Tetragonal Cu4WO4 from first principles

This crystal was built from Ag4WO4 (I4/m; itself made from Na4WO4 by substitution) by replacing Ag by Cu.

LDA: plane-wave DFT (VASP), gave the structure
MACE-MPA-0: machine-learned potential, relaxed for itself
r2SCAN: meta-GGA DFT (VASP), at the LDA geometry

Computing times, on virtual CPUs of a shared server
Method | k-points | One run
LDA (VASP) | 6×6×6 | 1.7 min on 1 CPU
r2SCAN (VASP) | 6×6×6 | 8.5 min on 1 CPU
MACE-MPA-0 | n/a | under 1 s on 1 CPU
One run is the wall time to compute the 9-atom cell from scratch, at fixed geometry with those k-points, plus any analysis of its bands, orbitals and charges, which differs between methods.

A machine-learned potential finds that this structure, once disturbed, distorts and gains at least 17 meV per atom. Spin-orbit coupling is left out of the properties listed below, though the crystal holds W.

{"space_group": "I4/mmm (No. 139)", "abc_angstrom": [6.66, 6.66, 4.177], "angles": [90, 90, 90], "sites": [["O", "8i", 0, 0.2889, 0], ["Cu", "8j", 0.236, 0.5, 0], ["W", "2a", 0, 0, 0]]}

Cu has 4 O at 2.09 to 2.11 Å; W has 4 O at 1.92 Å.

At 0 K, MACE-MPA-0 finds no imaginary vibration in a supercell of 72 atoms.

Property | Method and value
Band gap (eV) | LDA gives 0.23, r2SCAN gives 0.38
Formation energy (eV/atom) | LDA gives −0.989
Volume per atom (Å³) | LDA gives 10.29, MACE-MPA-0 gives 11.06
Bulk modulus (GPa) | MACE-MPA-0 gives 123